Relaxed structures: Zn7S4Se3

In Zn7S4Se3, one Se atom in 6 was replaced by P, Cl or As. All runs used one cell of 28 atoms, in which the atoms and the lattice relaxed.

Zn7S4Se3 (R3), relaxed in r2SCAN (our DFT code):
{"group": "R3", "cell": {"a": 10.3, "c": 9.538}, "sites": [["S", "3a", 0, 0, 0.3859], ["S", "9b", 0.0466, 0.81, 0.0618], ["Se", "9b", 0.1429, 0.427, 0.3928], ["Zn", "3a", 0, 0, 0.1396], ["Zn", "9b", 0.0496, 0.8045, 0.8167], ["Zn", "9b", 0.1524, 0.4314, 0.1368]]}

Zn7S4Se3 (R3), relaxed in N12 (VASP):
{"group": "R3", "cell": {"a": 10.248, "c": 9.491}, "sites": [["S", "3a", 0, 0, 0.3855], ["S", "9b", 0.0467, 0.8101, 0.0619], ["Se", "9b", 0.1429, 0.427, 0.3928], ["Zn", "3a", 0, 0, 0.1394], ["Zn", "9b", 0.0497, 0.8043, 0.8169], ["Zn", "9b", 0.1525, 0.4315, 0.1367]]}

Zn7S4Se3 (R3), relaxed in r2SCAN+SOC (our DFT code):
{"group": "R3", "cell": {"a": 10.299, "c": 9.538}, "sites": [["S", "3a", 0, 0, 0.3859], ["S", "9b", 0.0466, 0.81, 0.0618], ["Se", "9b", 0.1429, 0.427, 0.3928], ["Zn", "3a", 0, 0, 0.1396], ["Zn", "9b", 0.0496, 0.8045, 0.8167], ["Zn", "9b", 0.1525, 0.4314, 0.1368]]}

Zn7S4Se3 (R3), relaxed in LDA (CP2K):
{"group": "R3", "cell": {"a": 10.152, "c": 9.401}, "sites": [["S", "3a", 0, 0, 0.3855], ["S", "9b", 0.0465, 0.8101, 0.062], ["Se", "9b", 0.1429, 0.427, 0.3928], ["Zn", "3a", 0, 0, 0.1394], ["Zn", "9b", 0.0498, 0.8044, 0.8171], ["Zn", "9b", 0.1529, 0.4316, 0.1366]]}

P substituting for Se in Zn7S4Se3 (R3), 1 in 6, relaxed in r2SCAN (our DFT code):
28
Lattice="5.1031 -2.9616 6.3583 -5.1124 -2.9678 6.3629 -0.0007 -5.9378 -6.3645" pbc="T T T"
Zn -0.002 -5.938 -5.033
S 0.009 -5.933 -2.689
Zn -0.642 -8.015 -1.876
Zn -1.482 -4.332 -1.875
Zn 2.122 -5.447 -1.74
Se -0.719 -8.058 0.564
P 2.17 -5.503 0.552
Se -1.452 -4.242 0.566
Zn 1.557 -7.553 1.399
Zn -2.264 -6.371 1.429
Zn 0.85 -3.824 1.414
Se -1.498 -10.171 3.733
Se 4.375 -5.098 3.734
Se -2.92 -2.535 3.749
S 1.436 -7.633 3.757
S -2.188 -6.364 3.757
S 0.722 -3.824 3.765
Zn -0.003 -5.933 4.505
Zn 0.721 -9.683 4.607
Zn -3.597 -4.723 4.615
Zn 2.854 -3.404 4.619
S 0.698 -9.752 6.942
S -0.009 -5.955 6.858
S -3.668 -4.662 6.946
S 2.909 -3.377 6.953
Zn -0.772 -8.043 7.64
Zn 2.126 -5.449 7.671
Zn -1.472 -4.321 7.662

P substituting for Se in Zn7S4Se3 (R3), 1 in 6, relaxed in PBEsol (our DFT code):
28
Lattice="5.0766 -2.9427 6.3245 -5.0816 -2.9474 6.3264 -0.0016 -5.8967 -6.3285" pbc="T T T"
Zn -0.002 -5.898 -5.007
S 0.009 -5.891 -2.678
Zn -0.637 -7.959 -1.865
Zn -1.473 -4.302 -1.866
Zn 2.104 -5.408 -1.734
P 2.162 -5.466 0.547
Se -0.71 -8.002 0.562
Se -1.44 -4.21 0.563
Zn 1.549 -7.505 1.398
Zn -2.251 -6.327 1.422
Zn 0.843 -3.799 1.409
Se -1.488 -10.099 3.713
S 1.43 -7.581 3.737
S -2.173 -6.321 3.736
Se 4.355 -5.062 3.712
S 0.72 -3.798 3.743
Se -2.902 -2.518 3.728
Zn -0.002 -5.893 4.482
Zn 0.719 -9.617 4.587
Zn -3.575 -4.693 4.593
Zn 2.838 -3.382 4.596
S -0.006 -5.915 6.818
S 0.7 -9.686 6.906
S -3.645 -4.633 6.909
S 2.895 -3.353 6.915
Zn -0.766 -7.991 7.594
Zn 2.113 -5.412 7.628
Zn -1.461 -4.295 7.618

P substituting for Se in Zn7S4Se3 (R3), 1 in 6, relaxed in N12 (VASP):
28
Lattice="5.0797 -2.9481 6.3285 -5.0862 -2.9528 6.3316 -0.0008 -5.9083 -6.3335" pbc="T T T"
Zn 0 -5.909 -5.01
S 0.007 -5.905 -2.679
Zn -0.639 -7.978 -1.868
Zn -1.474 -4.312 -1.867
Zn 2.108 -5.42 -1.739
P 2.161 -5.478 0.546
Se -0.712 -8.016 0.561
Se -1.44 -4.222 0.564
Zn 1.555 -7.521 1.394
Zn -2.253 -6.339 1.425
Zn 0.851 -3.801 1.406
Se -1.489 -10.122 3.718
S 1.431 -7.594 3.738
S -2.177 -6.332 3.741
Se 4.352 -5.073 3.717
S 0.718 -3.805 3.745
Se -2.909 -2.523 3.731
Zn -0.003 -5.904 4.482
Zn 0.72 -9.631 4.588
Zn -3.58 -4.701 4.594
Zn 2.836 -3.389 4.603
S -0.007 -5.926 6.822
S 0.698 -9.703 6.91
S -3.645 -4.637 6.913
S 2.899 -3.363 6.922
Zn -0.766 -8.003 7.602
Zn 2.117 -5.424 7.635
Zn -1.461 -4.301 7.627

P substituting for Se in Zn7S4Se3 (R3), 1 in 6, relaxed in r2SCAN+SOC (our DFT code):
28
Lattice="5.1084 -2.9621 6.3581 -5.1143 -2.9661 6.361 -0.0006 -5.9344 -6.3625" pbc="T T T"
Zn -0.001 -5.936 -5.032
S 0.009 -5.93 -2.688
Zn -0.641 -8.012 -1.875
Zn -1.483 -4.329 -1.874
Zn 2.121 -5.444 -1.739
Se -0.716 -8.054 0.565
P 2.176 -5.5 0.553
Se -1.453 -4.238 0.567
Zn 1.56 -7.55 1.4
Zn -2.263 -6.368 1.429
Zn 0.849 -3.826 1.412
Se -1.496 -10.165 3.734
Se 4.382 -5.097 3.734
Se -2.921 -2.533 3.748
S 1.44 -7.63 3.757
S -2.187 -6.36 3.757
S 0.725 -3.822 3.763
Zn -0.002 -5.931 4.506
Zn 0.724 -9.679 4.608
Zn -3.598 -4.721 4.614
Zn 2.857 -3.404 4.618
S 0.705 -9.749 6.942
S -0.006 -5.951 6.858
S -3.668 -4.661 6.945
S 2.914 -3.376 6.952
Zn -0.771 -8.043 7.636
Zn 2.128 -5.447 7.67
Zn -1.473 -4.321 7.661

P substituting for Se in Zn7S4Se3 (R3), 1 in 6, relaxed in HSE06 (our DFT code):
28
Lattice="5.153 -2.9926 6.4016 -5.1498 -2.9997 6.3956 -0.0078 -5.9685 -6.3875" pbc="T T T"
Zn -0.01 -5.971 -5.049
S 0.003 -5.971 -2.689
Zn -0.649 -8.071 -1.877
Zn 2.133 -5.471 -1.749
Se -0.726 -8.12 0.578
P 2.194 -5.549 0.569
Se -1.47 -4.276 0.577
Zn 1.566 -7.616 1.42
Zn -2.282 -6.421 1.44
Zn 0.842 -3.846 1.416
Se -1.506 -10.247 3.779
S 1.452 -7.693 3.794
S -2.198 -6.412 3.786
Se 4.421 -5.143 3.772
S 0.739 -3.861 3.787
Se -2.937 -2.56 3.77
Zn 3.652 -7.349 4.522
Zn 0.002 -5.982 4.542
Zn 0.733 -9.758 4.647
Zn -3.622 -4.759 4.638
Zn 2.885 -3.435 4.647
S -0.002 -6.003 6.911
S 0.714 -9.834 6.997
S -3.691 -4.707 6.987
S 2.946 -3.416 6.996
Zn -0.767 -8.112 7.697
Zn 2.148 -5.496 7.721
Zn -1.483 -4.359 7.711

P substituting for Se in Zn7S4Se3 (R3), 1 in 6, relaxed in LDA (CP2K):
28
Lattice="5.0372 -2.9191 6.2714 -5.0397 -2.9217 6.2723 -0.001 -5.8449 -6.2738" pbc="T T T"
Zn -0.002 -5.846 -4.965
S 0.01 -5.839 -2.656
Zn -0.628 -7.889 -1.849
Zn -1.461 -4.266 -1.849
Zn 2.087 -5.36 -1.721
P 2.149 -5.417 0.545
Se -0.701 -7.934 0.558
Se -1.429 -4.173 0.559
Zn 1.537 -7.442 1.388
Zn -2.23 -6.273 1.412
Zn 0.834 -3.765 1.396
Se -1.475 -10.011 3.684
S 1.42 -7.515 3.706
S -2.153 -6.267 3.707
Se 4.323 -5.02 3.68
S 0.715 -3.767 3.711
Se -2.878 -2.495 3.695
Zn 0 -5.842 4.446
Zn 0.716 -9.533 4.551
Zn -3.544 -4.652 4.554
Zn 2.815 -3.357 4.558
S -0.005 -5.865 6.761
S 0.7 -9.604 6.85
S -3.614 -4.593 6.851
S 2.873 -3.324 6.857
Zn -0.753 -7.925 7.529
Zn 2.095 -5.366 7.562
Zn -1.45 -4.26 7.554

Cl substituting for Se in Zn7S4Se3 (R3), 1 in 6, relaxed in r2SCAN (our DFT code):
28
Lattice="5.1863 -3.0026 6.3911 -5.1801 -2.9978 6.3883 0.001 -5.9864 -6.3832" pbc="T T T"
Zn 0.006 -5.989 -5.038
S -0.003 -6.002 -2.669
Zn -1.491 -4.364 -1.885
Se -0.73 -8.134 0.575
Cl 2.237 -5.544 0.565
Se -1.49 -4.295 0.566
Zn 1.495 -7.876 1.488
Zn -2.285 -6.438 1.45
Zn 0.69 -3.707 1.463
Se -1.482 -10.269 3.794
S 1.479 -7.692 3.8
S -2.216 -6.4 3.807
Se 4.433 -5.153 3.767
S 0.75 -3.883 3.781
Se -2.952 -2.554 3.756
Zn -3.018 -8.494 4.384
Zn -0.001 -5.999 4.536
Zn -0.658 -2.138 4.504
Zn 0.782 -9.78 4.644
Zn -3.67 -4.737 4.63
Zn 2.892 -3.439 4.631
S -0.008 -5.99 6.893
S 0.742 -9.866 6.991
S -3.701 -4.702 6.98
S 2.988 -3.421 6.976
Zn -0.543 -8.084 7.737
Zn 2.167 -5.514 7.688
Zn -1.495 -4.361 7.713

Cl substituting for Se in Zn7S4Se3 (R3), 1 in 6, relaxed in PBEsol (our DFT code):
28
Lattice="5.1571 -2.9854 6.3394 -5.1506 -2.9806 6.3364 0.001 -5.9534 -6.332" pbc="T T T"
Zn 0.008 -5.958 -4.999
S -0.002 -5.969 -2.648
Zn -1.483 -4.343 -1.873
Se -0.73 -8.086 0.568
Cl 2.224 -5.512 0.565
Se -1.483 -4.271 0.564
Zn -2.278 -6.402 1.44
Zn 0.694 -3.692 1.446
Zn 1.487 -7.828 1.472
Se 4.407 -5.124 3.74
Se -2.935 -2.539 3.726
Se -1.47 -10.212 3.765
S 1.471 -7.646 3.772
S -2.202 -6.362 3.779
S 0.748 -3.863 3.753
Zn -3 -8.446 4.352
Zn -0.001 -5.965 4.496
Zn -0.651 -2.127 4.459
Zn 0.78 -9.722 4.604
Zn -3.648 -4.711 4.59
Zn 2.875 -3.419 4.595
S -0.008 -5.954 6.837
S 0.736 -9.812 6.935
S -3.679 -4.674 6.925
S 2.973 -3.401 6.924
Zn 2.153 -5.481 7.622
Zn -1.486 -4.335 7.648
Zn -0.55 -8.04 7.667

Cl substituting for Se in Zn7S4Se3 (R3), 1 in 6, relaxed in N12 (VASP):
28
Lattice="5.1641 -2.9888 6.3677 -5.1577 -2.9843 6.3647 0.0008 -5.9603 -6.3603" pbc="T T T"
Zn 0.003 -5.964 -5.023
S -0.003 -5.974 -2.668
Zn -1.484 -4.345 -1.88
Se -0.732 -8.098 0.57
Cl 2.223 -5.508 0.566
Se -1.488 -4.276 0.563
Zn 1.48 -7.86 1.487
Zn -2.277 -6.408 1.452
Zn 0.674 -3.679 1.467
Se -2.938 -2.541 3.745
Se -1.47 -10.226 3.776
S 1.474 -7.658 3.785
S -2.204 -6.37 3.795
Se 4.417 -5.129 3.754
S 0.746 -3.866 3.77
Zn -3.003 -8.458 4.344
Zn 0.002 -5.974 4.518
Zn -0.652 -2.125 4.486
Zn 0.782 -9.735 4.633
Zn -3.652 -4.716 4.616
Zn 2.878 -3.423 4.612
S -0.004 -5.965 6.863
S 2.975 -3.406 6.949
S 0.74 -9.823 6.967
S -3.686 -4.681 6.956
Zn -0.53 -8.047 7.712
Zn 2.157 -5.488 7.666
Zn -1.487 -4.345 7.681

Cl substituting for Se in Zn7S4Se3 (R3), 1 in 6, relaxed in r2SCAN+SOC (our DFT code):
28
Lattice="5.186 -3.0024 6.3918 -5.1798 -2.9977 6.3889 0.0009 -5.986 -6.3838" pbc="T T T"
Zn 0.005 -5.989 -5.039
S -0.004 -6.001 -2.67
Zn -1.492 -4.364 -1.885
Se -0.73 -8.134 0.576
Cl 2.236 -5.544 0.567
Se -1.49 -4.295 0.566
Zn 1.496 -7.873 1.488
Zn -2.285 -6.437 1.45
Zn 0.691 -3.708 1.463
Se -1.482 -10.269 3.794
S 1.479 -7.692 3.8
S -2.215 -6.399 3.807
Se 4.433 -5.152 3.767
S 0.75 -3.882 3.782
Se -2.952 -2.553 3.756
Zn -3.018 -8.493 4.382
Zn 0 -5.999 4.537
Zn -0.658 -2.138 4.505
Zn 0.781 -9.779 4.645
Zn -3.669 -4.737 4.631
Zn 2.892 -3.438 4.632
S -0.007 -5.989 6.894
S 0.743 -9.865 6.991
S -3.701 -4.702 6.981
S 2.987 -3.42 6.977
Zn -0.542 -8.084 7.738
Zn 2.167 -5.514 7.689
Zn -1.495 -4.361 7.714

Cl substituting for Se in Zn7S4Se3 (R3), 1 in 6, relaxed in HSE06 (our DFT code):
28
Lattice="5.2122 -3.0177 6.4448 -5.2081 -3.015 6.4427 0.0003 -6.0156 -6.4357" pbc="T T T"
Zn 0.004 -6.02 -5.075
S -0.001 -6.031 -2.694
Zn -1.497 -4.384 -1.901
Se -0.738 -8.176 0.578
Cl 2.247 -5.571 0.578
Se -1.501 -4.315 0.568
Zn 1.493 -7.931 1.508
Zn -2.298 -6.468 1.464
Zn 0.683 -3.718 1.481
Se -1.491 -10.32 3.823
S 1.487 -7.732 3.829
S -2.229 -6.435 3.833
Se 4.456 -5.177 3.797
S 0.753 -3.902 3.81
Se -2.967 -2.569 3.788
Zn -3.033 -8.539 4.427
Zn -0.662 -2.148 4.542
Zn -0.003 -6.031 4.574
Zn 0.783 -9.831 4.683
Zn -3.69 -4.763 4.668
Zn 2.907 -3.452 4.667
S 0.744 -9.916 7.048
S -0.007 -6.022 6.95
S -3.722 -4.73 7.038
S 3 -3.441 7.032
Zn -0.538 -8.124 7.812
Zn 2.176 -5.543 7.763
Zn -1.504 -4.383 7.782

Cl substituting for Se in Zn7S4Se3 (R3), 1 in 6, relaxed in LDA (CP2K):
28
Lattice="5.1086 -2.9567 6.2814 -5.1017 -2.9523 6.2779 0.0003 -5.8956 -6.2734" pbc="T T T"
Zn 0.007 -5.901 -4.954
S -0.004 -5.912 -2.626
Zn -1.47 -4.303 -1.854
Se -0.72 -8.009 0.565
Cl 2.2 -5.465 0.562
Se -1.468 -4.23 0.561
Zn -2.257 -6.342 1.428
Zn 0.701 -3.672 1.427
Zn 1.484 -7.725 1.451
Se -1.459 -10.113 3.731
S 1.457 -7.571 3.736
S -2.182 -6.301 3.745
Se 4.366 -5.075 3.705
S 0.74 -3.827 3.717
Se -2.908 -2.514 3.692
Zn -2.975 -8.363 4.324
Zn -0.642 -2.107 4.419
Zn 0 -5.908 4.455
Zn 0.77 -9.624 4.563
Zn -3.614 -4.666 4.55
Zn 2.846 -3.388 4.556
S -0.008 -5.898 6.774
S 0.73 -9.719 6.872
S -3.645 -4.631 6.863
S 2.945 -3.367 6.862
Zn -0.554 -7.965 7.593
Zn 2.131 -5.427 7.552
Zn -1.472 -4.295 7.577

As substituting for Se in Zn7S4Se3 (R3), 1 in 6, relaxed in r2SCAN (our DFT code):
28
Lattice="5.112 -2.9745 6.3774 -5.1197 -2.9789 6.3816 0 -5.9628 -6.3839" pbc="T T T"
Zn -0.008 -5.955 -5.052
S -0.005 -5.961 -2.709
Zn -0.651 -8.044 -1.875
Zn -1.483 -4.352 -1.884
Zn 2.127 -5.468 -1.825
Se -0.726 -8.096 0.567
As 2.163 -5.53 0.551
Se -1.454 -4.262 0.563
Zn 1.55 -7.656 1.435
Zn -2.254 -6.393 1.427
Zn 0.819 -3.776 1.45
Se -1.495 -10.223 3.732
S 1.435 -7.675 3.787
S -2.189 -6.377 3.755
Se 4.382 -5.122 3.76
S 0.714 -3.832 3.794
Se -2.927 -2.547 3.759
Zn -0.003 -5.961 4.513
Zn 0.721 -9.733 4.622
Zn -3.599 -4.739 4.629
Zn 2.854 -3.414 4.63
S -0.002 -5.974 6.873
S 0.708 -9.793 6.963
S -3.674 -4.659 6.965
S 2.918 -3.41 6.968
Zn -0.694 -8.057 7.696
Zn 2.139 -5.48 7.695
Zn -1.473 -4.343 7.68

As substituting for Se in Zn7S4Se3 (R3), 1 in 6, relaxed in PBEsol (our DFT code):
28
Lattice="5.0842 -2.9547 6.3442 -5.0886 -2.9597 6.3454 -0.0022 -5.9222 -6.3485" pbc="T T T"
Zn -0.01 -5.915 -5.028
S -0.006 -5.921 -2.7
Zn -0.647 -7.988 -1.865
Zn -1.474 -4.322 -1.876
Zn 2.109 -5.429 -1.821
As 2.153 -5.495 0.545
Se -0.721 -8.041 0.565
Se -1.442 -4.231 0.558
Zn 1.537 -7.61 1.434
Zn -2.245 -6.349 1.42
Zn 0.811 -3.749 1.446
Se -1.485 -10.152 3.711
S -2.174 -6.335 3.734
Se 4.36 -5.084 3.74
Se -2.909 -2.53 3.738
S 1.428 -7.624 3.768
S 0.711 -3.808 3.774
Zn -0.002 -5.921 4.49
Zn 0.718 -9.667 4.604
Zn -3.577 -4.71 4.608
Zn 2.837 -3.391 4.608
S 0.003 -5.935 6.833
S 0.707 -9.729 6.928
S -3.65 -4.631 6.928
S 2.903 -3.385 6.932
Zn -1.46 -4.317 7.636
Zn -0.694 -8.004 7.651
Zn 2.126 -5.442 7.653

As substituting for Se in Zn7S4Se3 (R3), 1 in 6, relaxed in N12 (VASP):
28
Lattice="5.0916 -2.9619 6.3512 -5.0921 -2.9638 6.3507 -0.0014 -5.9344 -6.3551" pbc="T T T"
Zn -0.007 -5.929 -5.029
S -0.008 -5.934 -2.701
Zn -0.645 -8.009 -1.87
Zn -1.475 -4.331 -1.876
Zn 2.113 -5.441 -1.831
As 2.147 -5.507 0.542
Se -0.716 -8.055 0.563
Se -1.442 -4.241 0.56
Zn 1.548 -7.628 1.441
Zn -2.245 -6.363 1.415
Zn 0.819 -3.749 1.448
Se -1.483 -10.174 3.717
S -2.174 -6.345 3.734
Se 4.363 -5.097 3.746
Se -2.912 -2.534 3.741
S 1.433 -7.638 3.776
S 0.715 -3.816 3.779
Zn -0.002 -5.933 4.494
Zn 0.722 -9.685 4.606
Zn -3.578 -4.717 4.605
Zn 2.84 -3.398 4.618
S 0.001 -5.947 6.84
S 0.709 -9.747 6.933
S -3.648 -4.633 6.931
S 2.91 -3.397 6.942
Zn -1.459 -4.321 7.646
Zn -0.687 -8.02 7.662
Zn 2.131 -5.455 7.661

As substituting for Se in Zn7S4Se3 (R3), 1 in 6, relaxed in r2SCAN+SOC (our DFT code):
28
Lattice="5.1142 -2.975 6.3794 -5.1211 -2.9783 6.3835 0.0006 -5.9583 -6.3838" pbc="T T T"
Zn -0.007 -5.952 -5.052
S -0.004 -5.957 -2.709
Zn -0.65 -8.039 -1.875
Zn -1.483 -4.348 -1.884
Zn 2.128 -5.464 -1.825
Se -0.724 -8.092 0.568
As 2.165 -5.529 0.551
Se -1.455 -4.259 0.563
Zn 1.55 -7.654 1.439
Zn -2.256 -6.391 1.428
Zn 0.817 -3.776 1.45
Se -1.493 -10.217 3.735
S 1.438 -7.672 3.789
S -2.188 -6.374 3.757
Se 4.385 -5.118 3.762
S 0.716 -3.832 3.795
Se -2.927 -2.545 3.761
Zn -0.002 -5.959 4.516
Zn 0.722 -9.728 4.627
Zn -3.599 -4.737 4.632
Zn 2.855 -3.413 4.632
S -0.001 -5.972 6.875
S 0.71 -9.79 6.967
S -3.674 -4.659 6.967
S 2.92 -3.409 6.97
Zn -0.694 -8.056 7.701
Zn 2.138 -5.478 7.699
Zn -1.473 -4.342 7.683

As substituting for Se in Zn7S4Se3 (R3), 1 in 6, relaxed in HSE06 (our DFT code):
28
Lattice="5.1188 -2.984 6.434 -5.1254 -3.0119 6.4264 -0.021 -6.0381 -6.45" pbc="T T T"
Zn -0.031 -6.021 -5.105
S -0.028 -6.037 -2.751
Zn -0.678 -8.136 -1.905
Zn 2.111 -5.529 -1.867
Zn -1.497 -4.412 -1.91
As 2.113 -5.604 0.532
Se -0.754 -8.182 0.555
Se -1.428 -4.336 0.556
Zn 1.539 -7.752 1.437
Zn -2.279 -6.464 1.427
Zn 0.856 -3.766 1.478
Se -1.519 -10.335 3.74
S 1.422 -7.755 3.807
S -2.209 -6.447 3.77
Se 4.367 -5.166 3.802
S 0.711 -3.868 3.828
Se -2.937 -2.58 3.782
Zn -0.012 -6.021 4.533
Zn 0.701 -9.827 4.638
Zn -3.609 -4.786 4.654
Zn 2.854 -3.426 4.677
S -0.002 -6.034 6.916
S 0.662 -9.868 7.003
S -3.676 -4.689 7.007
S 2.921 -3.445 7.028
Zn -1.464 -4.369 7.738
Zn -0.687 -8.097 7.792
Zn 2.164 -5.536 7.758

As substituting for Se in Zn7S4Se3 (R3), 1 in 6, relaxed in LDA (CP2K):
28
Lattice="5.042 -2.9295 6.2895 -5.0475 -2.9346 6.2916 -0.0017 -5.8707 -6.2936" pbc="T T T"
Zn -0.009 -5.863 -4.986
S -0.005 -5.869 -2.678
Zn -1.463 -4.286 -1.86
Zn -0.639 -7.918 -1.848
Zn 2.091 -5.382 -1.808
As 2.137 -5.447 0.541
Se -0.714 -7.973 0.561
Se -1.432 -4.194 0.553
Zn 1.522 -7.546 1.425
Zn -2.226 -6.296 1.409
Zn 0.799 -3.716 1.434
Se -1.474 -10.066 3.681
S 1.415 -7.558 3.737
S -2.155 -6.28 3.704
Se 4.326 -5.041 3.707
S 0.705 -3.776 3.742
Se -2.884 -2.508 3.706
Zn -0.002 -5.869 4.453
Zn 0.712 -9.583 4.568
Zn -3.547 -4.669 4.57
Zn 2.813 -3.365 4.57
S 0.002 -5.883 6.774
S 0.703 -9.645 6.87
S -3.622 -4.592 6.87
S 2.879 -3.355 6.872
Zn -0.687 -7.936 7.584
Zn 2.105 -5.394 7.586
Zn -1.451 -4.282 7.57
